Relaxed structures: CaLaRh2

In CaLaRh2, every Rh atom was replaced by Cd, Ir or Au. Each began in the structure of CaLaRh2, and the atoms and the lattice relaxed within its symmetry.

CaLaRh2 (Fm-3m), relaxed in PBEsol (our DFT code):
{"group": "Fm-3m", "cell": {"a": 6.89}, "sites": [["Ca", "4a", 0, 0, 0], ["La", "4b", 0, 0, 0.5], ["Rh", "8c", 0.25, 0.25, 0.25]]}

CaLaRh2 (Fm-3m), relaxed in WC (GPAW):
{"group": "Fm-3m", "cell": {"a": 6.928}, "sites": [["Ca", "4a", 0, 0, 0], ["La", "4b", 0, 0, 0.5], ["Rh", "8c", 0.25, 0.25, 0.25]]}

CaLaRh2 (Fm-3m), relaxed in mBEEF (VASP):
{"group": "Fm-3m", "cell": {"a": 6.977}, "sites": [["Ca", "4a", 0, 0, 0], ["La", "4b", 0, 0, 0.5], ["Rh", "8c", 0.25, 0.25, 0.25]]}

CaLaRh2 (Fm-3m), relaxed in r2SCAN+rVV10 (VASP):
{"group": "Fm-3m", "cell": {"a": 6.947}, "sites": [["Ca", "4a", 0, 0, 0], ["La", "4b", 0, 0, 0.5], ["Rh", "8c", 0.25, 0.25, 0.25]]}

CaLaRh2 (Fm-3m), relaxed in HSE06 (our DFT code):
{"group": "Fm-3m", "cell": {"a": 6.979}, "sites": [["Ca", "4a", 0, 0, 0], ["La", "4b", 0, 0, 0.5], ["Rh", "8c", 0.25, 0.25, 0.25]]}

CaLaRh2 (Fm-3m), relaxed in HSE12s+SOC (our DFT code):
{"group": "Fm-3m", "cell": {"a": 6.981}, "sites": [["Ca", "4a", 0, 0, 0], ["La", "4b", 0, 0, 0.5], ["Rh", "8c", 0.25, 0.25, 0.25]]}

CaLaRh2 (Fm-3m), relaxed in optB88-vdW (SIESTA):
{"group": "Fm-3m", "cell": {"a": 7.005}, "sites": [["Ca", "4a", 0, 0, 0], ["La", "4b", 0, 0, 0.5], ["Rh", "8c", 0.25, 0.25, 0.25]]}

CaLaCd2 (Fm-3m), relaxed in WC (GPAW):
{"group": "Fm-3m", "cell": {"a": 7.641}, "sites": [["Ca", "4a", 0, 0, 0], ["Cd", "8c", 0.25, 0.25, 0.25], ["La", "4b", 0, 0, 0.5]]}

CaLaCd2 (Fm-3m), relaxed in mBEEF (VASP):
{"group": "Fm-3m", "cell": {"a": 7.76}, "sites": [["Ca", "4a", 0, 0, 0], ["Cd", "8c", 0.25, 0.25, 0.25], ["La", "4b", 0, 0, 0.5]]}

CaLaCd2 (Fm-3m), relaxed in r2SCAN+rVV10 (VASP):
{"group": "Fm-3m", "cell": {"a": 7.713}, "sites": [["Ca", "4a", 0, 0, 0], ["Cd", "8c", 0.25, 0.25, 0.25], ["La", "4b", 0, 0, 0.5]]}

CaLaCd2 (Fm-3m), relaxed in HSE06 (our DFT code):
{"group": "Fm-3m", "cell": {"a": 7.793}, "sites": [["Ca", "4a", 0, 0, 0], ["Cd", "8c", 0.25, 0.25, 0.25], ["La", "4b", 0, 0, 0.5]]}

CaLaCd2 (Fm-3m), relaxed in HSE12s+SOC (our DFT code):
{"group": "Fm-3m", "cell": {"a": 7.816}, "sites": [["Ca", "4a", 0, 0, 0], ["Cd", "8c", 0.25, 0.25, 0.25], ["La", "4b", 0, 0, 0.5]]}

CaLaCd2 (Fm-3m), relaxed in optB88-vdW (SIESTA):
{"group": "Fm-3m", "cell": {"a": 7.695}, "sites": [["Ca", "4a", 0, 0, 0], ["Cd", "8c", 0.25, 0.25, 0.25], ["La", "4b", 0, 0, 0.5]]}

CaLaIr2 (Fm-3m), unstable to distortion according to a learned potential, relaxed in PBEsol (our DFT code):
{"group": "Fm-3m", "cell": {"a": 6.9}, "sites": [["Ca", "4a", 0, 0, 0], ["Ir", "8c", 0.25, 0.25, 0.25], ["La", "4b", 0, 0, 0.5]]}

CaLaIr2 (Fm-3m), unstable to distortion according to a learned potential, relaxed in WC (GPAW):
{"group": "Fm-3m", "cell": {"a": 6.925}, "sites": [["Ca", "4a", 0, 0, 0], ["Ir", "8c", 0.25, 0.25, 0.25], ["La", "4b", 0, 0, 0.5]]}

CaLaIr2 (Fm-3m), unstable to distortion according to a learned potential, relaxed in mBEEF (VASP):
{"group": "Fm-3m", "cell": {"a": 6.948}, "sites": [["Ca", "4a", 0, 0, 0], ["Ir", "8c", 0.25, 0.25, 0.25], ["La", "4b", 0, 0, 0.5]]}

CaLaIr2 (Fm-3m), unstable to distortion according to a learned potential, relaxed in r2SCAN+rVV10 (VASP):
{"group": "Fm-3m", "cell": {"a": 6.959}, "sites": [["Ca", "4a", 0, 0, 0], ["Ir", "8c", 0.25, 0.25, 0.25], ["La", "4b", 0, 0, 0.5]]}

CaLaIr2 (Fm-3m), unstable to distortion according to a learned potential, relaxed in HSE06 (our DFT code):
{"group": "Fm-3m", "cell": {"a": 6.97}, "sites": [["Ca", "4a", 0, 0, 0], ["Ir", "8c", 0.25, 0.25, 0.25], ["La", "4b", 0, 0, 0.5]]}

CaLaIr2 (Fm-3m), unstable to distortion according to a learned potential, relaxed in HSE12s+SOC (our DFT code):
{"group": "Fm-3m", "cell": {"a": 6.981}, "sites": [["Ca", "4a", 0, 0, 0], ["Ir", "8c", 0.25, 0.25, 0.25], ["La", "4b", 0, 0, 0.5]]}

CaLaIr2 (Fm-3m), unstable to distortion according to a learned potential, relaxed in optB88-vdW (SIESTA):
{"group": "Fm-3m", "cell": {"a": 7.009}, "sites": [["Ca", "4a", 0, 0, 0], ["Ir", "8c", 0.25, 0.25, 0.25], ["La", "4b", 0, 0, 0.5]]}

CaLaAu2 (Fm-3m), relaxed in r2SCAN (our DFT code):
{"group": "Fm-3m", "cell": {"a": 7.39}, "sites": [["Au", "8c", 0.25, 0.25, 0.25], ["Ca", "4a", 0, 0, 0], ["La", "4b", 0, 0, 0.5]]}

CaLaAu2 (Fm-3m), relaxed in PBEsol (our DFT code):
{"group": "Fm-3m", "cell": {"a": 7.302}, "sites": [["Au", "8c", 0.25, 0.25, 0.25], ["Ca", "4a", 0, 0, 0], ["La", "4b", 0, 0, 0.5]]}

CaLaAu2 (Fm-3m), relaxed in WC (GPAW):
{"group": "Fm-3m", "cell": {"a": 7.322}, "sites": [["Au", "8c", 0.25, 0.25, 0.25], ["Ca", "4a", 0, 0, 0], ["La", "4b", 0, 0, 0.5]]}

CaLaAu2 (Fm-3m), relaxed in mBEEF (VASP):
{"group": "Fm-3m", "cell": {"a": 7.386}, "sites": [["Au", "8c", 0.25, 0.25, 0.25], ["Ca", "4a", 0, 0, 0], ["La", "4b", 0, 0, 0.5]]}

CaLaAu2 (Fm-3m), relaxed in r2SCAN+rVV10 (VASP):
{"group": "Fm-3m", "cell": {"a": 7.354}, "sites": [["Au", "8c", 0.25, 0.25, 0.25], ["Ca", "4a", 0, 0, 0], ["La", "4b", 0, 0, 0.5]]}

CaLaAu2 (Fm-3m), relaxed in HSE06 (our DFT code):
{"group": "Fm-3m", "cell": {"a": 7.424}, "sites": [["Au", "8c", 0.25, 0.25, 0.25], ["Ca", "4a", 0, 0, 0], ["La", "4b", 0, 0, 0.5]]}

CaLaAu2 (Fm-3m), relaxed in HSE12s+SOC (our DFT code):
{"group": "Fm-3m", "cell": {"a": 7.427}, "sites": [["Au", "8c", 0.25, 0.25, 0.25], ["Ca", "4a", 0, 0, 0], ["La", "4b", 0, 0, 0.5]]}

CaLaAu2 (Fm-3m), relaxed in optB88-vdW (SIESTA):
{"group": "Fm-3m", "cell": {"a": 7.391}, "sites": [["Au", "8c", 0.25, 0.25, 0.25], ["Ca", "4a", 0, 0, 0], ["La", "4b", 0, 0, 0.5]]}

CaLaCd2 (Fm-3m), held on the lattice of CaLaRh2, relaxed in r2SCAN (our DFT code):
{"group": "Fm-3m", "cell": {"a": 6.974}, "sites": [["Ca", "4a", 0, 0, 0], ["Cd", "8c", 0.25, 0.25, 0.25], ["La", "4b", 0, 0, 0.5]]}

CaLaCd2 (Fm-3m), held on the lattice of CaLaRh2, relaxed in PBEsol (our DFT code):
{"group": "Fm-3m", "cell": {"a": 6.89}, "sites": [["Ca", "4a", 0, 0, 0], ["Cd", "8c", 0.25, 0.25, 0.25], ["La", "4b", 0, 0, 0.5]]}

CaLaCd2 (Fm-3m), held on the lattice of CaLaRh2, relaxed in WC (GPAW):
{"group": "Fm-3m", "cell": {"a": 6.928}, "sites": [["Ca", "4a", 0, 0, 0], ["Cd", "8c", 0.25, 0.25, 0.25], ["La", "4b", 0, 0, 0.5]]}

CaLaCd2 (Fm-3m), held on the lattice of CaLaRh2, relaxed in mBEEF (VASP):
{"group": "Fm-3m", "cell": {"a": 6.977}, "sites": [["Ca", "4a", 0, 0, 0], ["Cd", "8c", 0.25, 0.25, 0.25], ["La", "4b", 0, 0, 0.5]]}

CaLaCd2 (Fm-3m), held on the lattice of CaLaRh2, relaxed in r2SCAN+rVV10 (VASP):
{"group": "Fm-3m", "cell": {"a": 6.948}, "sites": [["Ca", "4a", 0, 0, 0], ["Cd", "8c", 0.25, 0.25, 0.25], ["La", "4b", 0, 0, 0.5]]}

CaLaCd2 (Fm-3m), held on the lattice of CaLaRh2, relaxed in HSE06 (our DFT code):
{"group": "Fm-3m", "cell": {"a": 6.979}, "sites": [["Ca", "4a", 0, 0, 0], ["Cd", "8c", 0.25, 0.25, 0.25], ["La", "4b", 0, 0, 0.5]]}

CaLaCd2 (Fm-3m), held on the lattice of CaLaRh2, relaxed in HSE12s+SOC (our DFT code):
{"group": "Fm-3m", "cell": {"a": 6.981}, "sites": [["Ca", "4a", 0, 0, 0], ["Cd", "8c", 0.25, 0.25, 0.25], ["La", "4b", 0, 0, 0.5]]}

CaLaCd2 (Fm-3m), held on the lattice of CaLaRh2, relaxed in optB88-vdW (SIESTA):
{"group": "Fm-3m", "cell": {"a": 7.005}, "sites": [["Ca", "4a", 0, 0, 0], ["Cd", "8c", 0.25, 0.25, 0.25], ["La", "4b", 0, 0, 0.5]]}
